Relaxed structures: Sr10N4SeS3

Biaxial strain was applied to Sr10N4SeS3 in the (010) plane. Positive strain is tensile. Indices refer to the conventional cell of the ordered crystal (P1). The atoms and the rest of the lattice relaxed, so that the only stress is the imposed one.

Sr10N4SeS3 (P1), relaxed in r2SCAN+D3(BJ):
18
Lattice="2.1051 -7.0918 0.0111 -2.1105 -2.1102 6.769 -9.3956 -0.0081 -0.0172" pbc="T T T"
Sr -2.856 -2.029 0.073
Sr -0.513 -5.086 0.52
S -7.061 -4.34 1.405
N -2.632 -4.344 1.586
N 0.012 -7.37 1.796
S -4.969 -7.343 1.997
Sr -2.131 -6.731 2.883
Sr -4.718 -4.596 3.349
Sr -1.808 -2.574 3.265
Sr -7.603 -6.614 3.479
Sr -7.313 -2.527 3.861
S -4.454 -1.878 4.77
N -9.429 -1.824 4.97
N -6.78 -4.863 5.181
Se -2.291 -4.902 5.365
Sr -8.858 -4.156 6.329
Sr -9.376 -9.161 6.748
Sr -6.529 -7.157 6.669

Sr10N4SeS3 (P1), relaxed in HSE03:
18
Lattice="2.1337 -7.1131 0.0095 -2.1611 -2.1215 6.8109 -9.4685 0.0082 0.0354" pbc="T T T"
Sr -2.873 -2.016 0.085
Sr -0.519 -5.102 0.548
S -7.098 -4.345 1.446
N -2.647 -4.361 1.618
N -0.003 -7.38 1.822
S -5.014 -7.358 2.049
Sr -2.147 -6.747 2.917
Sr -1.846 -2.585 3.297
Sr -4.765 -4.605 3.391
Sr -7.662 -6.622 3.533
Sr -7.398 -2.53 3.927
S -4.504 -1.884 4.812
N -9.522 -1.827 5.044
N -6.864 -4.863 5.246
Se -2.348 -4.916 5.423
Sr -8.947 -4.165 6.401
Sr -6.598 -7.173 6.744
Sr -9.456 -9.169 6.827

Sr10N4SeS3 (P1), -1% biaxial strain in the (010) plane, relaxed in HSE06:
18
Lattice="2.1112 -7.0389 0.0024 -2.1221 -2.088 6.8358 -9.3698 0.0077 0.0117" pbc="T T T"
Sr -2.844 -2.002 0.076
Sr -0.508 -5.041 0.541
S -7.03 -4.286 1.444
N -2.62 -4.305 1.615
N 0.011 -7.31 1.808
S -4.956 -7.286 2.02
Sr -2.121 -6.677 2.906
Sr -1.811 -2.551 3.303
Sr -4.706 -4.55 3.387
Sr -7.579 -6.545 3.527
Sr -7.305 -2.492 3.929
S -4.447 -1.847 4.834
N -9.412 -1.793 5.049
N -6.775 -4.811 5.242
Se -2.303 -4.869 5.413
Sr -8.842 -4.11 6.402
Sr -6.516 -7.089 6.749
Sr -9.352 -9.068 6.829

Sr10N4SeS3 (P1), -1% biaxial strain in the (010) plane, relaxed in PBEsol:
18
Lattice="2.0839 -6.9756 -0.0043 -2.0763 -2.0572 6.7641 -9.2731 0.0003 -0.0234" pbc="T T T"
Sr -2.824 -1.985 0.063
Sr -0.496 -4.994 0.51
S -6.963 -4.255 1.405
N -2.592 -4.269 1.584
N 0.018 -7.244 1.771
S -4.905 -7.211 1.963
Sr -2.103 -6.62 2.864
Sr -4.65 -4.506 3.332
Sr -1.765 -2.53 3.257
Sr -7.507 -6.478 3.46
Sr -7.205 -2.462 3.854
S -4.383 -1.831 4.779
N -9.299 -1.777 4.97
N -6.686 -4.76 5.158
Se -2.257 -4.811 5.335
Sr -8.739 -4.067 6.316
Sr -9.243 -8.983 6.721
Sr -6.423 -7.026 6.651

Sr10N4SeS3 (P1), -1% biaxial strain in the (010) plane, relaxed in r2SCAN:
18
Lattice="2.111 -7.0547 0.0046 -2.1111 -2.0915 6.8427 -9.3746 0.0061 -0.0054" pbc="T T T"
Sr -2.844 -2.013 0.072
Sr -0.503 -5.052 0.531
S -7.037 -4.296 1.437
N -2.62 -4.311 1.609
N 0.019 -7.331 1.807
S -4.955 -7.3 2.011
Sr -2.121 -6.691 2.906
Sr -1.806 -2.555 3.305
Sr -4.704 -4.561 3.386
Sr -7.578 -6.562 3.519
Sr -7.296 -2.497 3.918
S -4.442 -1.852 4.835
N -9.41 -1.794 5.039
N -6.767 -4.825 5.238
Se -2.291 -4.878 5.411
Sr -8.841 -4.118 6.399
Sr -6.514 -7.104 6.749
Sr -9.35 -9.091 6.826

Sr10N4SeS3 (P1), -1% biaxial strain in the (010) plane, relaxed in r2SCAN+D3(BJ):
18
Lattice="2.084 -7.0211 0.0055 -2.0719 -2.0789 6.7997 -9.3018 -0.0081 -0.0409" pbc="T T T"
Sr -2.829 -2.012 0.063
Sr -0.502 -5.03 0.515
S -6.995 -4.283 1.406
N -2.605 -4.291 1.586
N 0.022 -7.304 1.787
S -4.916 -7.274 1.972
Sr -2.107 -6.666 2.876
Sr -4.662 -4.545 3.349
Sr -1.771 -2.544 3.272
Sr -7.528 -6.539 3.476
Sr -7.224 -2.49 3.867
S -4.398 -1.844 4.797
N -9.325 -1.79 4.979
N -6.695 -4.813 5.183
Se -2.246 -4.858 5.362
Sr -8.756 -4.105 6.337
Sr -6.445 -7.076 6.681
Sr -9.269 -9.062 6.752

Sr10N4SeS3 (P1), -1% biaxial strain in the (010) plane, relaxed in HSE03:
18
Lattice="2.1126 -7.0421 0.0027 -2.1232 -2.089 6.8382 -9.3742 0.0083 0.012" pbc="T T T"
Sr -2.846 -2.002 0.076
Sr -0.508 -5.043 0.542
S -7.033 -4.288 1.445
N -2.621 -4.306 1.616
N 0.011 -7.313 1.809
S -4.958 -7.288 2.021
Sr -2.122 -6.681 2.908
Sr -1.811 -2.553 3.304
Sr -4.708 -4.552 3.388
Sr -7.583 -6.547 3.528
Sr -7.309 -2.493 3.93
S -4.449 -1.849 4.836
N -9.416 -1.793 5.051
N -6.779 -4.813 5.245
Se -2.305 -4.871 5.416
Sr -8.846 -4.112 6.405
Sr -9.355 -9.071 6.831
Sr -6.518 -7.093 6.752

Sr10N4SeS3 (P1), -2% biaxial strain in the (010) plane, relaxed in HSE06:
18
Lattice="2.0899 -6.9678 -0.0036 -2.0833 -2.0559 6.8642 -9.2751 0.0077 -0.0123" pbc="T T T"
Sr -2.818 -1.985 0.067
Sr -0.497 -4.984 0.535
S -6.963 -4.228 1.444
N -2.593 -4.251 1.614
N 0.022 -7.243 1.797
S -4.902 -7.216 1.993
Sr -2.097 -6.612 2.898
Sr -1.774 -2.522 3.309
Sr -4.65 -4.497 3.386
Sr -7.503 -6.469 3.523
Sr -7.216 -2.455 3.933
S -4.39 -1.812 4.859
N -9.307 -1.759 5.057
N -6.689 -4.76 5.242
Se -2.259 -4.824 5.408
Sr -8.74 -4.059 6.407
Sr -9.246 -8.967 6.831
Sr -6.431 -7.008 6.758

Sr10N4SeS3 (P1), -2% biaxial strain in the (010) plane, relaxed in PBEsol:
18
Lattice="2.0628 -6.9052 -0.008 -2.0376 -2.0274 6.7967 -9.1794 0.0003 -0.0471" pbc="T T T"
Sr -2.798 -1.968 0.055
Sr -0.484 -4.937 0.506
S -6.896 -4.198 1.408
N -2.565 -4.217 1.585
N 0.029 -7.177 1.765
S -4.853 -7.144 1.94
Sr -2.08 -6.556 2.86
Sr -4.594 -4.455 3.334
Sr -1.727 -2.502 3.265
Sr -7.434 -6.404 3.461
Sr -7.117 -2.426 3.861
S -4.325 -1.798 4.808
N -9.195 -1.744 4.98
N -6.601 -4.711 5.163
Se -2.213 -4.769 5.334
Sr -8.638 -4.018 6.327
Sr -9.136 -8.885 6.729
Sr -6.338 -6.947 6.665

Sr10N4SeS3 (P1), -2% biaxial strain in the (010) plane, relaxed in r2SCAN:
18
Lattice="2.0897 -6.9834 -0.0006 -2.0713 -2.0599 6.8725 -9.2799 0.006 -0.0305" pbc="T T T"
Sr -2.817 -1.995 0.062
Sr -0.492 -4.995 0.525
S -6.97 -4.239 1.437
N -2.593 -4.258 1.608
N 0.029 -7.264 1.798
S -4.901 -7.231 1.985
Sr -2.097 -6.626 2.899
Sr -1.767 -2.526 3.311
Sr -4.647 -4.508 3.385
Sr -7.503 -6.486 3.516
Sr -7.207 -2.459 3.923
S -4.384 -1.817 4.861
N -9.304 -1.76 5.047
N -6.681 -4.774 5.239
Se -2.245 -4.834 5.407
Sr -8.737 -4.067 6.406
Sr -9.242 -8.991 6.828
Sr -6.427 -7.023 6.759

Sr10N4SeS3 (P1), -2% biaxial strain in the (010) plane, relaxed in r2SCAN+D3(BJ):
18
Lattice="2.0629 -6.9502 0.0007 -2.032 -2.0476 6.831 -9.2079 -0.008 -0.0659" pbc="T T T"
Sr -2.802 -1.994 0.053
Sr -0.491 -4.974 0.509
S -6.929 -4.226 1.408
N -2.577 -4.238 1.585
N 0.032 -7.238 1.779
S -4.864 -7.204 1.947
Sr -2.084 -6.602 2.871
Sr -4.606 -4.493 3.349
Sr -1.731 -2.517 3.278
Sr -7.456 -6.463 3.474
Sr -7.135 -2.453 3.873
S -4.339 -1.811 4.824
N -9.22 -1.755 4.988
N -6.61 -4.763 5.185
Se -2.2 -4.814 5.359
Sr -8.652 -4.054 6.346
Sr -6.357 -6.996 6.692
Sr -9.16 -8.961 6.755

Sr10N4SeS3 (P1), -2% biaxial strain in the (010) plane, relaxed in HSE03:
18
Lattice="2.0913 -6.9709 -0.0034 -2.0844 -2.0569 6.8666 -9.2794 0.0083 -0.012" pbc="T T T"
Sr -2.819 -1.985 0.067
Sr -0.497 -4.986 0.536
S -6.966 -4.23 1.444
N -2.594 -4.253 1.615
N 0.022 -7.246 1.798
S -4.904 -7.219 1.994
Sr -2.097 -6.615 2.9
Sr -1.775 -2.523 3.31
Sr -4.651 -4.499 3.387
Sr -7.506 -6.471 3.524
Sr -7.219 -2.455 3.934
S -4.392 -1.814 4.861
N -9.311 -1.759 5.058
N -6.693 -4.762 5.244
Se -2.261 -4.826 5.41
Sr -8.744 -4.061 6.41
Sr -9.249 -8.971 6.834
Sr -6.433 -7.012 6.76

Sr10N4SeS3 (P1), -3% biaxial strain in the (010) plane, relaxed in HSE06:
18
Lattice="2.0686 -6.8967 -0.0089 -2.0434 -2.024 6.8934 -9.1803 0.0076 -0.0374" pbc="T T T"
Sr -2.791 -1.967 0.057
Sr -0.485 -4.927 0.53
S -6.896 -4.171 1.444
N -2.565 -4.199 1.612
N 0.033 -7.176 1.787
S -4.849 -7.147 1.967
Sr -2.073 -6.547 2.89
Sr -1.734 -2.494 3.313
Sr -4.593 -4.446 3.384
Sr -7.43 -6.393 3.52
Sr -7.126 -2.416 3.938
S -4.331 -1.778 4.884
N -9.201 -1.724 5.064
N -6.603 -4.709 5.242
Se -2.213 -4.779 5.403
Sr -8.636 -4.008 6.413
Sr -9.137 -8.867 6.832
Sr -6.344 -6.927 6.766

Sr10N4SeS3 (P1), -3% biaxial strain in the (010) plane, relaxed in PBEsol:
18
Lattice="2.0418 -6.8347 -0.0115 -1.9963 -1.997 6.829 -9.0858 0.0003 -0.0739" pbc="T T T"
Sr -2.772 -1.949 0.045
Sr -0.472 -4.882 0.501
S -6.83 -4.141 1.41
N -2.536 -4.165 1.584
N 0.038 -7.112 1.758
S -4.803 -7.075 1.916
Sr -2.057 -6.494 2.854
Sr -4.537 -4.404 3.334
Sr -1.684 -2.476 3.269
Sr -7.366 -6.328 3.461
Sr -7.026 -2.387 3.868
S -4.263 -1.765 4.834
N -9.088 -1.71 4.989
N -6.514 -4.661 5.166
Se -2.165 -4.727 5.332
Sr -8.534 -3.969 6.336
Sr -9.025 -8.786 6.732
Sr -6.248 -6.867 6.676

Sr10N4SeS3 (P1), -3% biaxial strain in the (010) plane, relaxed in r2SCAN:
18
Lattice="2.0684 -6.9121 -0.0051 -2.0299 -2.0284 6.9028 -9.1851 0.006 -0.0573" pbc="T T T"
Sr -2.791 -1.976 0.052
Sr -0.48 -4.939 0.52
S -6.903 -4.181 1.437
N -2.564 -4.206 1.606
N 0.04 -7.197 1.789
S -4.849 -7.161 1.959
Sr -2.073 -6.562 2.892
Sr -1.725 -2.499 3.315
Sr -4.59 -4.457 3.384
Sr -7.431 -6.409 3.513
Sr -7.116 -2.421 3.927
S -4.323 -1.784 4.885
N -9.197 -1.726 5.054
N -6.593 -4.723 5.24
Se -2.198 -4.79 5.403
Sr -8.632 -4.016 6.413
Sr -9.131 -8.89 6.828
Sr -6.337 -6.942 6.767

Sr10N4SeS3 (P1), -3% biaxial strain in the (010) plane, relaxed in r2SCAN+D3(BJ):
18
Lattice="2.0419 -6.8793 -0.0036 -1.9901 -2.0162 6.8626 -9.114 -0.0079 -0.0931" pbc="T T T"
Sr -2.776 -1.975 0.042
Sr -0.479 -4.919 0.503
S -6.863 -4.168 1.409
N -2.548 -4.186 1.583
N 0.041 -7.171 1.771
S -4.813 -7.134 1.922
Sr -2.06 -6.538 2.864
Sr -4.548 -4.442 3.349
Sr -1.686 -2.491 3.281
Sr -7.388 -6.385 3.474
Sr -7.044 -2.414 3.878
S -4.277 -1.778 4.849
N -9.113 -1.721 4.996
N -6.523 -4.712 5.187
Se -2.151 -4.771 5.355
Sr -8.547 -4.002 6.355
Sr -6.267 -6.915 6.702
Sr -9.048 -8.86 6.756

Sr10N4SeS3 (P1), -3% biaxial strain in the (010) plane, relaxed in HSE03:
18
Lattice="2.07 -6.8998 -0.0087 -2.0444 -2.025 6.8958 -9.1846 0.0083 -0.0372" pbc="T T T"
Sr -2.794 -1.966 0.058
Sr -0.485 -4.929 0.531
S -6.898 -4.173 1.444
N -2.566 -4.2 1.613
N 0.033 -7.179 1.789
S -4.851 -7.149 1.968
Sr -2.073 -6.55 2.893
Sr -1.735 -2.495 3.315
Sr -4.595 -4.447 3.385
Sr -7.433 -6.395 3.521
Sr -7.129 -2.417 3.939
S -4.334 -1.779 4.886
N -9.205 -1.725 5.066
N -6.606 -4.711 5.244
Se -2.215 -4.781 5.406
Sr -8.64 -4.01 6.415
Sr -9.14 -8.87 6.835
Sr -6.345 -6.931 6.768

Sr10N4SeS3 (P1), -3% biaxial strain in the (010) plane, other dimensions held, relaxed in HSE06:
18
Lattice="2.0685 -6.8968 0.0089 -2.096 -2.0573 6.808 -9.1806 0.0075 0.0339" pbc="T T T"
Sr -2.778 -1.975 0.083
Sr -0.495 -4.942 0.541
S -6.908 -4.181 1.475
N -2.572 -4.223 1.624
N 0.015 -7.174 1.796
S -4.869 -7.15 2.029
Sr -2.091 -6.552 2.89
Sr -1.77 -2.509 3.293
Sr -4.62 -4.463 3.39
Sr -7.446 -6.415 3.544
Sr -7.159 -2.444 3.938
S -4.366 -1.805 4.829
N -9.235 -1.764 5.061
N -6.647 -4.72 5.233
Se -2.256 -4.8 5.377
Sr -8.679 -4.025 6.399
Sr -6.412 -6.952 6.746
Sr -9.19 -8.899 6.836

Sr10N4SeS3 (P1), -3% biaxial strain in the (010) plane, other dimensions held, relaxed in PBEsol:
18
Lattice="2.0418 -6.8347 0.0003 -2.0515 -2.0251 6.7326 -9.0858 0.0003 0.0007" pbc="T T T"
Sr -2.757 -1.959 0.07
Sr -0.484 -4.897 0.507
S -6.845 -4.15 1.437
N -2.544 -4.189 1.591
N 0.021 -7.109 1.757
S -4.823 -7.075 1.973
Sr -2.075 -6.496 2.845
Sr -1.721 -2.488 3.242
Sr -4.565 -4.418 3.333
Sr -7.381 -6.347 3.478
Sr -7.061 -2.412 3.863
S -4.301 -1.79 4.77
N -9.124 -1.746 4.981
N -6.56 -4.668 5.148
Se -2.207 -4.742 5.295
Sr -8.578 -3.98 6.315
Sr -6.322 -6.885 6.643
Sr -9.081 -8.813 6.723

Sr10N4SeS3 (P1), -3% biaxial strain in the (010) plane, other dimensions held, relaxed in r2SCAN:
18
Lattice="2.0684 -6.9122 0.0101 -2.0857 -2.06 6.8132 -9.1853 0.0059 0.0182" pbc="T T T"
Sr -2.776 -1.985 0.078
Sr -0.491 -4.954 0.529
S -6.916 -4.191 1.469
N -2.571 -4.23 1.617
N 0.021 -7.195 1.794
S -4.87 -7.164 2.021
Sr -2.092 -6.566 2.888
Sr -1.763 -2.513 3.292
Sr -4.618 -4.473 3.388
Sr -7.448 -6.431 3.537
Sr -7.151 -2.448 3.928
S -4.36 -1.811 4.827
N -9.233 -1.764 5.051
N -6.64 -4.733 5.229
Se -2.242 -4.809 5.373
Sr -8.677 -4.031 6.399
Sr -6.412 -6.964 6.744
Sr -9.187 -8.921 6.83

Sr10N4SeS3 (P1), -3% biaxial strain in the (010) plane, other dimensions held, relaxed in r2SCAN+D3(BJ):
18
Lattice="2.0419 -6.8793 0.0108 -2.0466 -2.0472 6.7692 -9.1138 -0.0079 -0.0169" pbc="T T T"
Sr -2.759 -1.985 0.068
Sr -0.49 -4.935 0.511
S -6.877 -4.177 1.439
N -2.556 -4.212 1.592
N 0.024 -7.169 1.773
S -4.836 -7.136 1.985
Sr -2.08 -6.543 2.856
Sr -1.724 -2.504 3.256
Sr -4.577 -4.457 3.35
Sr -7.405 -6.406 3.496
Sr -7.08 -2.44 3.878
S -4.312 -1.805 4.787
N -9.15 -1.758 4.992
N -6.57 -4.719 5.174
Se -2.195 -4.789 5.322
Sr -8.592 -4.016 6.339
Sr -6.343 -6.936 6.676
Sr -9.105 -8.89 6.753

Sr10N4SeS3 (P1), -3% biaxial strain in the (010) plane, other dimensions held, relaxed in HSE03:
18
Lattice="2.0699 -6.8998 0.0092 -2.0974 -2.0584 6.8108 -9.1849 0.0081 0.0347" pbc="T T T"
Sr -2.78 -1.974 0.084
Sr -0.495 -4.944 0.542
S -6.91 -4.183 1.476
N -2.572 -4.225 1.625
N 0.015 -7.177 1.797
S -4.871 -7.153 2.031
Sr -2.092 -6.555 2.892
Sr -1.771 -2.51 3.294
Sr -4.623 -4.464 3.392
Sr -7.449 -6.418 3.546
Sr -7.162 -2.445 3.939
S -4.368 -1.807 4.831
N -9.239 -1.765 5.063
N -6.65 -4.722 5.236
Se -2.258 -4.802 5.38
Sr -8.684 -4.027 6.403
Sr -6.415 -6.956 6.749
Sr -9.194 -8.902 6.84
